Pt4InSb (C2/m)

The starting structure is that of Pt2Si (I4/mmm), with Si replaced by equal parts of In and Sb in one ordered arrangement.

The geometry is from PBEsol (Quantum ESPRESSO, 50 Ry cutoff) under symmetry constraints. Values from the machine-learned potential PET-OMAD-S follow a separate relaxation.

Computing times, on virtual CPUs of a shared server
Method | k-points | One run
PBEsol (Quantum ESPRESSO) | 11×11×6 | 1.9 min on 16 CPUs
r2SCAN (VASP) | 11×11×6 | not given
PET-OMAD-S | n/a | under 1 s on 1 CPU
One run is the wall time to compute the 6-atom cell from scratch, at fixed geometry with those k-points, plus any analysis of its bands, orbitals and charges, which differs between methods.

The density of states is a broadened average over interpolated bands, and can be 20% or more from the value at the Fermi level itself.

Method | Formation energy (eV/atom) | Volume per atom (Å³) | Bulk modulus (GPa) | Density of states at E_F (states/eV per atom)
PBEsol | −0.241 | 19.02 | n/a | 0.39
PET-OMAD-S | −0.236 | 19.10 | 155 | n/a

It has no band gap in PBEsol.

At 0 K, PET-OMAD-S finds a vibration that is very soft or unstable.

{"space_group": "C2/m (No. 12)", "abc_angstrom": [8.458, 3.951, 7.715], "angles": [90, 117.69, 90], "sites": [["In", "2c", 0, 0, 0.5], ["Sb", "2a", 0, 0, 0], ["Pt", "4i", 0.7414, 0, 0.1199], ["Pt", "4i", 0.2465, 0, 0.3742]]}